Magnetic moments of ScCrBC (Pmmn)

The starting structure is that of ScCrC2 (Pmmn), with the C on one of its sites replaced by B.

Method
VASP relaxed the atoms and the lattice in PBE, with PBE PAW potentials (B, C, Sc_sv, Cr_pv), a 520 eV cutoff, Gaussian smearing of 0.1 eV and 8×3×5 k-points along the computed cell's own vectors. The spins are collinear and spin–orbit coupling is left out, so no moment has an orbital part. An atom's moment is the part within a sphere round it, so the atoms' moments needn't add up to the cell's.

Computing times, on virtual CPUs of a shared server
Method | k-points | Work | Runs | Total CPU time
PBE (VASP) | 8×3×5 | 1 cell of 16 atoms, relaxed | 5 | 74 min
A total includes any relaxation, mostly from another method's geometry, and further runs for band edges, spin states, other properties or references, whose cells and meshes can differ.

The PBE formation energy is against the pure elements, each relaxed by the same method, and has no fitted corrections. In a test on known compounds, such values lay typically 0.05 eV per atom from measured enthalpies, and over 0.18 in one case of ten. It doesn't show whether the crystal is stable against other compounds.

Results
Net spin moment of the 16-atom cell: PBE gives 0.00 μB
Formation energy: PBE gives −0.392 eV/atom
Volume: PBE gives 10.90 Å³ per atom

In PBE the state given has no atom with a moment of 0.1 μB or more, and no gap or one of under 0.1 eV. Its spins started with sizes of 3 μB on Cr. The crystal was first relaxed from a start with parallel spins, and two other patterns of signs were then tried at that geometry. Both ended with much the same moments as the first. An order that wasn't tried may lie lower. The relaxation kept the symmetry of the atoms and their starting spins. Any distortions of under 0.02 Å were then averaged out.

Structure
The crystal is orthorhombic (Pmmn). Its 16-atom cell in JSON:
{"lattice_angstrom": [[3.277, 0.0, 0.0], [0.0, 9.3665, 0.0], [0.0, 0.0, 5.6796]], "species": ["B", "B", "B", "B", "C", "C", "C", "C", "Sc", "Sc", "Sc", "Sc", "Cr", "Cr", "Cr", "Cr"], "fractional": [[0.0, 0.409, 0.4146], [0.0, 0.591, 0.4146], [0.5, 0.091, 0.5854], [0.5, 0.909, 0.5854], [0.0, 0.9177, 0.081], [0.0, 0.0823, 0.081], [0.5, 0.5823, 0.919], [0.5, 0.4177, 0.919], [0.0, 0.7462, 0.7574], [0.0, 0.2538, 0.7574], [0.5, 0.7538, 0.2426], [0.5, 0.2462, 0.2426], [0.0, 0.5, 0.0805], [0.5, 0.0, 0.9195], [0.0, 0.0, 0.4129], [0.5, 0.5, 0.5871]]}

Spin moments in μB, in the same order of atoms:
PBE: 0.00 0.00 0.00 0.00 0.00 0.00 0.00 0.00 0.00 0.00 0.00 0.00 0.00 0.00 0.00 0.00